Relaxed structures: Sc2As

In Sc2As, a fraction x of the Sc atoms was replaced by Hf. Every composition used one cell of 12 atoms with 8 of these sites, and the atoms and the lattice relaxed.

Sc2As (P4/nmm), relaxed in PBEsol (VASP):
{"group": "P4/nmm", "origin": 2, "cell": {"a": 3.945, "c": 7.431}, "sites": [["As", "2c", 0.25, 0.25, 0.2764], ["Sc", "2a", 0.25, 0.75, 0], ["Sc", "2c", 0.25, 0.25, 0.6454]]}

Sc2As (P4/nmm), relaxed in TPSS (VASP):
{"group": "P4/nmm", "origin": 2, "cell": {"a": 3.979, "c": 7.492}, "sites": [["As", "2c", 0.25, 0.25, 0.7231], ["Sc", "2a", 0.25, 0.75, 0], ["Sc", "2c", 0.25, 0.25, 0.3538]]}

Sc2As (P4/nmm), relaxed in MS-B86bl (VASP):
{"group": "P4/nmm", "origin": 2, "cell": {"a": 4.017, "c": 7.529}, "sites": [["As", "2c", 0.25, 0.25, 0.7232], ["Sc", "2a", 0.25, 0.75, 0], ["Sc", "2c", 0.25, 0.25, 0.3542]]}

HfSc7As4 (I-42m), relaxed in PBEsol (VASP):
{"group": "I-42m", "cell": {"a": 5.589, "c": 14.807}, "sites": [["As", "8i", 0.2495, 0.2495, 0.1379], ["Hf", "2a", 0, 0, 0], ["Sc", "2b", 0, 0, 0.5], ["Sc", "4c", 0, 0.5, 0], ["Sc", "8i", 0.2486, 0.2486, 0.8231]]}

HfSc7As4 (I-42m), relaxed in MS-B86bl (VASP):
{"group": "I-42m", "cell": {"a": 5.681, "c": 14.986}, "sites": [["As", "8i", 0.2491, 0.2491, 0.1377], ["Hf", "2a", 0, 0, 0], ["Sc", "2b", 0, 0, 0.5], ["Sc", "4c", 0, 0.5, 0], ["Sc", "8i", 0.2484, 0.2484, 0.8233]]}

HfScAs (Pmm2), relaxed in r2SCAN (VASP):
{"group": "Pmm2", "cell": {"a": 3.913, "b": 3.97, "c": 7.462}, "sites": [["As", "1b", 0, 0.5, 0.2728], ["As", "1c", 0.5, 0, 0.7276], ["Hf", "1a", 0, 0, 0.0076], ["Hf", "1c", 0.5, 0, 0.354], ["Sc", "1b", 0, 0.5, 0.6382], ["Sc", "1d", 0.5, 0.5, 0.9999]]}

HfScAs (Pmm2), relaxed in PBEsol (VASP):
{"group": "Pmm2", "cell": {"a": 3.867, "b": 3.914, "c": 7.451}, "sites": [["As", "1a", 0, 0, 0.7283], ["As", "1d", 0.5, 0.5, 0.2722], ["Hf", "1a", 0, 0, 0.3569], ["Hf", "1c", 0.5, 0, 0.0051], ["Sc", "1b", 0, 0.5, 0.0003], ["Sc", "1d", 0.5, 0.5, 0.6373]]}

HfScAs (Pmm2), relaxed in LDA (GPAW):
{"group": "Pmm2", "cell": {"a": 3.825, "b": 3.862, "c": 7.407}, "sites": [["As", "1a", 0, 0, 0.7279], ["As", "1d", 0.5, 0.5, 0.2727], ["Hf", "1a", 0, 0, 0.3582], ["Hf", "1c", 0.5, 0, 0.004], ["Sc", "1b", 0, 0.5, 0.0002], ["Sc", "1d", 0.5, 0.5, 0.637]]}

HfScAs (Pmm2), relaxed in TPSS (VASP):
{"group": "Pmm2", "cell": {"a": 3.898, "b": 3.955, "c": 7.49}, "sites": [["As", "1a", 0, 0, 0.7284], ["As", "1d", 0.5, 0.5, 0.272], ["Hf", "1a", 0, 0, 0.3551], ["Hf", "1c", 0.5, 0, 0.0064], ["Sc", "1b", 0, 0.5, 0.0004], ["Sc", "1d", 0.5, 0.5, 0.6377]]}

HfScAs (Pmm2), relaxed in MS-B86bl (VASP):
{"group": "Pmm2", "cell": {"a": 3.916, "b": 3.99, "c": 7.468}, "sites": [["As", "1b", 0, 0.5, 0.2722], ["As", "1c", 0.5, 0, 0.728], ["Hf", "1a", 0, 0, 0.0089], ["Hf", "1c", 0.5, 0, 0.353], ["Sc", "1b", 0, 0.5, 0.6383], ["Sc", "1d", 0.5, 0.5, 0.9996]]}

Hf3ScAs2 (P-4m2), relaxed in PBEsol (VASP):
{"group": "P-4m2", "cell": {"a": 3.827, "c": 7.544}, "sites": [["As", "2g", 0, 0.5, 0.7314], ["Hf", "1a", 0, 0, 0], ["Hf", "2g", 0, 0.5, 0.3665], ["Sc", "1b", 0.5, 0.5, 0]]}

Hf3ScAs2 (P-4m2), relaxed in LDA (GPAW):
{"group": "P-4m2", "cell": {"a": 3.789, "c": 7.496}, "sites": [["As", "2g", 0, 0.5, 0.7313], ["Hf", "1a", 0, 0, 0], ["Hf", "2g", 0, 0.5, 0.3666], ["Sc", "1b", 0.5, 0.5, 0]]}

Hf3ScAs2 (P-4m2), relaxed in MS-B86bl (VASP):
{"group": "P-4m2", "cell": {"a": 3.863, "c": 7.575}, "sites": [["As", "2g", 0, 0.5, 0.7308], ["Hf", "1a", 0, 0, 0], ["Hf", "2g", 0, 0.5, 0.3663], ["Sc", "1b", 0.5, 0.5, 0]]}

Hf2As (P4/nmm), relaxed in r2SCAN (VASP):
{"group": "P4/nmm", "origin": 2, "cell": {"a": 3.877, "c": 7.58}, "sites": [["As", "2c", 0.25, 0.25, 0.271], ["Hf", "2a", 0.25, 0.75, 0], ["Hf", "2c", 0.25, 0.25, 0.6337]]}

Hf2As (P4/nmm), relaxed in PBEsol (VASP):
{"group": "P4/nmm", "origin": 2, "cell": {"a": 3.854, "c": 7.519}, "sites": [["As", "2c", 0.25, 0.25, 0.2716], ["Hf", "2a", 0.25, 0.75, 0], ["Hf", "2c", 0.25, 0.25, 0.6353]]}

Hf2As (P4/nmm), relaxed in LDA (GPAW):
{"group": "P4/nmm", "origin": 2, "cell": {"a": 3.825, "c": 7.47}, "sites": [["As", "2c", 0.25, 0.25, 0.272], ["Hf", "2a", 0.25, 0.75, 0], ["Hf", "2c", 0.25, 0.25, 0.6353]]}

Hf2As (P4/nmm), relaxed in TPSS (VASP):
{"group": "P4/nmm", "origin": 2, "cell": {"a": 3.883, "c": 7.559}, "sites": [["As", "2c", 0.25, 0.25, 0.271], ["Hf", "2a", 0.25, 0.75, 0], ["Hf", "2c", 0.25, 0.25, 0.6358]]}

Hf2As (P4/nmm), relaxed in MS-B86bl (VASP):
{"group": "P4/nmm", "origin": 2, "cell": {"a": 3.872, "c": 7.557}, "sites": [["As", "2c", 0.25, 0.25, 0.2712], ["Hf", "2a", 0.25, 0.75, 0], ["Hf", "2c", 0.25, 0.25, 0.6348]]}
